Relaxed structures: HfZrSe2Te2

Sheets with different numbers of (100) layers were taken from layered HfZrSe2Te2, stacked as in the bulk. Indices refer to the conventional cell of the ordered crystal (Cm). On the hexagonal axes of the simpler crystal in which Zr and Hf aren't told apart, (100) is of the type {0001}. Each sheet stands free in vacuum, and its atoms and in-plane lattice relaxed.

HfZrSe2Te2 (Cm), relaxed in PBE+D3(BJ) (GPAW):
{"group": "Cm", "cell": {"a": 14.293, "b": 3.792, "c": 6.579, "beta": 117.35}, "sites": [["Hf", "2a", 0.4908, 0.5, 0.9913], ["Se", "2a", 0.3704, 0.5, 0.2004], ["Se", "2a", 0.3713, 0, 0.7075], ["Te", "2a", 0.1387, 0.5, 0.3045], ["Te", "2a", 0.1388, 0, 0.8063], ["Zr", "2a", 0.49, 0, 0.49]]}

A sheet of HfZrSe2Te2 (Cm), 1 layer, relaxed in PBE+D3(BJ) (GPAW):
6
Lattice="3.8213 0 0 0 6.6082 0 0 0 16.4074" pbc="T T F"
Te 1.911 1.095 6.504
Te 0 4.41 6.504
Hf 0 0.005 8.385
Zr 1.911 3.306 8.397
Se 0 2.179 9.896
Se 1.911 5.526 9.887

A sheet of HfZrSe2Te2 (Cm), 2 layers, relaxed in PBE+D3(BJ) (GPAW):
12
Lattice="3.8088 0 0 0 6.5876 0 0 0 22.7558" pbc="T T F"
Te 1.904 1.089 6.486
Te 0 4.392 6.486
Hf 0 0 8.367
Zr 1.904 3.291 8.383
Se 0 2.17 9.889
Se 1.904 5.506 9.878
Te 1.904 1.097 12.865
Te 0 4.378 12.866
Hf 1.904 3.292 14.746
Zr 0 6.583 14.751
Se 0 2.207 16.254
Se 1.904 5.462 16.264
